Relaxed structures: Mo2Se3Te

One point defect at a time was put into Mo2Se3Te: Se vacancy (site 1 of 3); Mo-on-Se antisite (site 2 of 3). The perfect cell has 24 atoms. Its lattice was held, and the atoms relaxed.

Mo2Se3Te (P3m1), relaxed in r2SCAN+rVV10 (VASP):
{"group": "P3m1", "cell": {"a": 3.366, "c": 13.372}, "sites": [["Mo", "1a", 0, 0, 0.2549], ["Mo", "1b", "1/3", "2/3", 0.7386], ["Se", "1a", 0, 0, 0.6171], ["Se", "1b", "1/3", "2/3", 0.1323], ["Se", "1b", "1/3", "2/3", 0.3778], ["Te", "1a", 0, 0, 0.8792]]}

A neutral Se vacancy (site 1 of 3) in Mo2Se3Te (P3m1), 24-atom cell, relaxed in r2SCAN+rVV10 (VASP):
{"group": "P3m1", "cell": {"a": 6.732, "c": 13.372}, "sites": [["Mo", "1a", 0, 0, 0.2608], ["Mo", "1c", "2/3", "1/3", 0.7456], ["Mo", "3d", 0.0001, 0.5001, 0.2604], ["Mo", "3d", 0.1636, 0.3272, 0.7456], ["Se", "1a", 0, 0, 0.624], ["Se", "1c", "2/3", "1/3", 0.3819], ["Se", "3d", 0.0058, 0.5029, 0.6235], ["Se", "3d", 0.1668, 0.3335, 0.382], ["Se", "3d", 0.5009, 0.0018, 0.8678], ["Te", "1c", "2/3", "1/3", 0.1199], ["Te", "3d", 0.1663, 0.3327, 0.1198]]}

A neutral Se vacancy (site 1 of 3) in Mo2Se3Te (P3m1), 24-atom cell, relaxed in rev-vdW-DF2 (VASP):
{"group": "P3m1", "cell": {"a": 6.719, "c": 13.272}, "sites": [["Mo", "1a", 0, 0, 0.2607], ["Mo", "1c", "2/3", "1/3", 0.7461], ["Mo", "3d", 0.0002, 0.5001, 0.2602], ["Mo", "3d", 0.163, 0.3259, 0.7461], ["Se", "1a", 0, 0, 0.6214], ["Se", "1c", "2/3", "1/3", 0.3839], ["Se", "3d", 0.0058, 0.5029, 0.6221], ["Se", "3d", 0.1668, 0.3336, 0.3841], ["Se", "3d", 0.5008, 0.0016, 0.8704], ["Te", "1c", "2/3", "1/3", 0.1174], ["Te", "3d", 0.1663, 0.3326, 0.1172]]}

A neutral Mo-on-Se antisite (site 2 of 3) in Mo2Se3Te (P3m1), 24-atom cell, relaxed in r2SCAN+rVV10 (VASP):
{"group": "P3m1", "cell": {"a": 6.732, "c": 13.372}, "sites": [["Mo", "1a", 0, 0, 0.3853], ["Mo", "1a", 0, 0, 0.743], ["Mo", "1b", "1/3", "2/3", 0.2658], ["Mo", "3d", 0.0015, 0.5007, 0.741], ["Mo", "3d", 0.3217, 0.1608, 0.2684], ["Se", "1b", "1/3", "2/3", 0.6181], ["Se", "1b", "1/3", "2/3", 0.8644], ["Se", "3d", 0.0005, 0.5002, 0.3877], ["Se", "3d", 0.3302, 0.1651, 0.6188], ["Se", "3d", 0.3348, 0.1674, 0.8645], ["Te", "1a", 0, 0, 0.117], ["Te", "3d", 0.0026, 0.5013, 0.1217]]}

A neutral Mo-on-Se antisite (site 2 of 3) in Mo2Se3Te (P3m1), 24-atom cell, relaxed in rev-vdW-DF2 (VASP):
{"group": "P3m1", "cell": {"a": 6.719, "c": 13.272}, "sites": [["Mo", "1a", 0, 0, 0.3882], ["Mo", "1a", 0, 0, 0.7436], ["Mo", "1b", "1/3", "2/3", 0.2651], ["Mo", "3d", 0.0016, 0.5008, 0.7413], ["Mo", "3d", 0.3202, 0.1601, 0.2682], ["Se", "1b", "1/3", "2/3", 0.6162], ["Se", "1b", "1/3", "2/3", 0.8671], ["Se", "3d", 0.0009, 0.5004, 0.3894], ["Se", "3d", 0.33, 0.165, 0.617], ["Se", "3d", 0.335, 0.1675, 0.8672], ["Te", "1a", 0, 0, 0.1137], ["Te", "3d", 0.0019, 0.501, 0.119]]}
